Relaxed structures: CuMoO4

In CuMoO4, one O atom in 16 (next to 1 Mo) was replaced by H or As. All runs used one cell of 24 atoms, in which the atoms and the lattice relaxed.

H substituting for O (next to 1 Mo) in CuMoO4 (P-1), 1 in 16, spin-polarized, not the ground state, relaxed in r2SCAN:
24
Lattice="-4.5086 4.8299 0.1113 4.9157 4.8106 -0.012 3.8778 -0.1354 -5.9057" pbc="T T T"
O 7.566 4.918 -5.378
O 2.794 4.922 -5.342
O 5.443 1.952 -5.21
O 5.584 6.8 -5.18
Mo 1.96 3.425 -4.78
Mo 6.597 3.492 -4.829
Cu -0.295 5.839 -3.881
Cu 4.439 5.963 -3.845
O 3.138 2.63 -3.749
O 3.297 7.504 -3.742
O 0.775 4.21 -3.623
O 5.483 4.318 -3.645
O 3.489 5.251 -2.228
Cu 4.525 3.588 -2.084
O -1.262 5.142 -2.13
O 0.977 1.946 -1.998
O 1.146 6.842 -2.02
Cu -0.147 3.539 -1.938
Mo 2.338 6.023 -1.023
Mo -2.202 6.118 -0.948
O -1.368 2.752 -0.639
O -1.066 7.576 -0.6
O 1.438 4.562 -0.499
H -3.228 4.749 -0.367

H substituting for O (next to 1 Mo) in CuMoO4 (P-1), 1 in 16, spin-polarized, not the ground state, relaxed in PBEsol:
24
Lattice="-4.4698 4.8125 0.1525 4.8734 4.7933 -0.021 3.8757 -0.1559 -5.9165" pbc="T T T"
O 7.532 4.909 -5.39
O 2.818 4.908 -5.322
O 5.413 1.922 -5.227
O 5.55 6.763 -5.189
Mo 6.536 3.467 -4.855
Mo 1.942 3.41 -4.781
Cu -0.315 5.798 -3.888
O 3.122 2.597 -3.752
Cu 4.416 5.939 -3.844
O 3.294 7.465 -3.735
O 0.77 4.198 -3.614
O 5.446 4.299 -3.65
O 3.483 5.216 -2.222
Cu 4.504 3.558 -2.094
O -1.236 5.097 -2.093
O 0.98 1.934 -1.982
O 1.15 6.817 -1.995
Cu -0.121 3.512 -1.917
Mo 2.354 5.994 -1.002
Mo -2.147 6.083 -0.896
O -1.344 2.748 -0.614
O -1.037 7.554 -0.559
O 1.428 4.525 -0.488
H -3.189 4.686 -0.312
